Relaxed structures: Li2ZrRh4Bi

One point defect at a time was put into Li2ZrRh4Bi: Li-on-Zr antisite; Li-on-Rh antisite (14-fold site). The perfect cell has 32 atoms. Its lattice was held, and the atoms relaxed.

A neutral Li-on-Zr antisite in Li2ZrRh4Bi (R-3m), 32-atom cell, relaxed in PBE (VASP):
{"group": "R-3m", "cell": {"a": 8.909, "c": 21.861}, "sites": [["Bi", "3b", 0, 0, 0.5], ["Bi", "9d", 0, 0.5, 0.5], ["Li", "3a", 0, 0, 0], ["Li", "6c", 0, 0, 0.2513], ["Li", "18h", 0.0059, 0.5029, 0.7475], ["Rh", "6c", 0, 0, 0.1231], ["Rh", "6c", 0, 0, 0.3754], ["Rh", "18h", 0.001, 0.5005, 0.1236], ["Rh", "18h", 0.0023, 0.5011, 0.6259], ["Zr", "9e", 0, 0.5, 0]]}

A neutral Li-on-Rh antisite (14-fold site) in Li2ZrRh4Bi (R-3m), 32-atom cell, relaxed in PBE (VASP):
{"group": "R3m", "cell": {"a": 8.909, "c": 21.861}, "sites": [["Bi", "3a", 0, 0, 0.5006], ["Bi", "9b", 0.1668, 0.3337, 0.8332], ["Li", "3a", 0, 0, 0.2516], ["Li", "3a", 0, 0, 0.7466], ["Li", "3a", 0, 0, 0.8719], ["Li", "9b", 0.0041, 0.502, 0.2518], ["Li", "9b", 0.1668, 0.3335, 0.0823], ["Rh", "3a", 0, 0, 0.1242], ["Rh", "3a", 0, 0, 0.3759], ["Rh", "3a", 0, 0, 0.6252], ["Rh", "9b", 0.0003, 0.5001, 0.8769], ["Rh", "9b", 0.0005, 0.5002, 0.3753], ["Rh", "9b", 0.0039, 0.5019, 0.6244], ["Rh", "9b", 0.1667, 0.3333, 0.4563], ["Zr", "3a", 0, 0, 0.0039], ["Zr", "9b", 0.0011, 0.5006, 0.9999]]}
